Relaxed structures: WO3

Shear strain was applied to WO3 between [001] and [110]. The strain is the decrease of the right angle between them, in hundredths of a radian. Only the atoms relaxed in the strained cells.

WO3 (Pm-3m), relaxed in HISS+SOC (our DFT code):
{"group": "Pm-3m", "cell": {"a": 3.763}, "sites": [["O", "3d", 0, 0, 0.5], ["W", "1a", 0, 0, 0]]}

WO3 (Pm-3m), +2.25% shear strain between [001] and [110], relaxed in HSE06 (our DFT code):
{"group": "C2/m", "cell": {"a": 5.35, "b": 5.349, "c": 3.783, "beta": 91.29}, "sites": [["O", "2c", 0, 0, 0.5], ["O", "4e", 0.25, 0.25, 0], ["W", "2a", 0, 0, 0]]}

WO3 (Pm-3m), +2.25% shear strain between [001] and [110], relaxed in PBEsol (VASP):
{"group": "C2/m", "cell": {"a": 5.386, "b": 5.386, "c": 3.808, "beta": 91.29}, "sites": [["O", "2c", 0, 0, 0.5], ["O", "4e", 0.25, 0.25, 0], ["W", "2a", 0, 0, 0]]}

WO3 (Pm-3m), +2.25% shear strain between [001] and [110], relaxed in r2SCAN (our DFT code):
{"group": "C2/m", "cell": {"a": 5.369, "b": 5.369, "c": 3.797, "beta": 91.29}, "sites": [["O", "2c", 0, 0, 0.5], ["O", "4e", 0.25, 0.25, 0], ["W", "2a", 0, 0, 0]]}

WO3 (Pm-3m), +2.25% shear strain between [001] and [110], relaxed in LDA (Quantum ESPRESSO):
{"group": "C2/m", "cell": {"a": 5.356, "b": 5.356, "c": 3.787, "beta": 91.29}, "sites": [["O", "2c", 0, 0, 0.5], ["O", "4e", 0.25, 0.25, 0], ["W", "2a", 0, 0, 0]]}

WO3 (Pm-3m), +4.5% shear strain between [001] and [110], relaxed in HSE06 (our DFT code):
{"group": "C2/m", "cell": {"a": 5.351, "b": 5.349, "c": 3.783, "beta": 92.58}, "sites": [["O", "2c", 0, 0, 0.5], ["O", "4e", 0.25, 0.25, 0], ["W", "2a", 0, 0, 0]]}

WO3 (Pm-3m), +4.5% shear strain between [001] and [110], relaxed in PBEsol (VASP):
{"group": "C2/m", "cell": {"a": 5.387, "b": 5.386, "c": 3.809, "beta": 92.58}, "sites": [["O", "2c", 0, 0, 0.5], ["O", "4e", 0.25, 0.25, 0], ["W", "2a", 0, 0, 0]]}

WO3 (Pm-3m), +4.5% shear strain between [001] and [110], relaxed in r2SCAN (our DFT code):
{"group": "C2/m", "cell": {"a": 5.37, "b": 5.369, "c": 3.797, "beta": 92.58}, "sites": [["O", "2c", 0, 0, 0.5], ["O", "4e", 0.25, 0.25, 0], ["W", "2a", 0, 0, 0]]}

WO3 (Pm-3m), +4.5% shear strain between [001] and [110], relaxed in LDA (Quantum ESPRESSO):
{"group": "C2/m", "cell": {"a": 5.357, "b": 5.356, "c": 3.788, "beta": 92.58}, "sites": [["O", "2c", 0, 0, 0.5], ["O", "4e", 0.25, 0.25, 0], ["W", "2a", 0, 0, 0]]}

WO3 (Pm-3m), +4.5% shear strain between [001] and [110], relaxed in HISS+SOC (our DFT code):
{"group": "C2/m", "cell": {"a": 5.323, "b": 5.322, "c": 3.764, "beta": 92.58}, "sites": [["O", "2c", 0, 0, 0.5], ["O", "4e", 0.25, 0.25, 0], ["W", "2a", 0, 0, 0]]}

WO3 (Pm-3m), +6.75% shear strain between [001] and [110], relaxed in HSE06 (our DFT code):
{"group": "C2/m", "cell": {"a": 5.352, "b": 5.349, "c": 3.785, "beta": 93.87}, "sites": [["O", "2c", 0, 0, 0.5], ["O", "4e", 0.25, 0.25, 0], ["W", "2a", 0, 0, 0]]}

WO3 (Pm-3m), +6.75% shear strain between [001] and [110], relaxed in PBEsol (VASP):
{"group": "C2/m", "cell": {"a": 5.389, "b": 5.386, "c": 3.81, "beta": 93.87}, "sites": [["O", "2c", 0, 0, 0.5], ["O", "4e", 0.25, 0.25, 0], ["W", "2a", 0, 0, 0]]}

WO3 (Pm-3m), +6.75% shear strain between [001] and [110], relaxed in r2SCAN (our DFT code):
{"group": "C2/m", "cell": {"a": 5.372, "b": 5.369, "c": 3.799, "beta": 93.87}, "sites": [["O", "2c", 0, 0, 0.5], ["O", "4e", 0.25, 0.25, 0], ["W", "2a", 0, 0, 0]]}

WO3 (Pm-3m), +6.75% shear strain between [001] and [110], relaxed in LDA (Quantum ESPRESSO):
{"group": "C2/m", "cell": {"a": 5.359, "b": 5.356, "c": 3.789, "beta": 93.87}, "sites": [["O", "2c", 0, 0, 0.5], ["O", "4e", 0.25, 0.25, 0], ["W", "2a", 0, 0, 0]]}

WO3 (Pm-3m), +6.75% shear strain between [001] and [110], relaxed in HISS+SOC (our DFT code):
{"group": "C2/m", "cell": {"a": 5.325, "b": 5.322, "c": 3.765, "beta": 93.87}, "sites": [["O", "2c", 0, 0, 0.5], ["O", "4e", 0.25, 0.25, 0], ["W", "2a", 0, 0, 0]]}
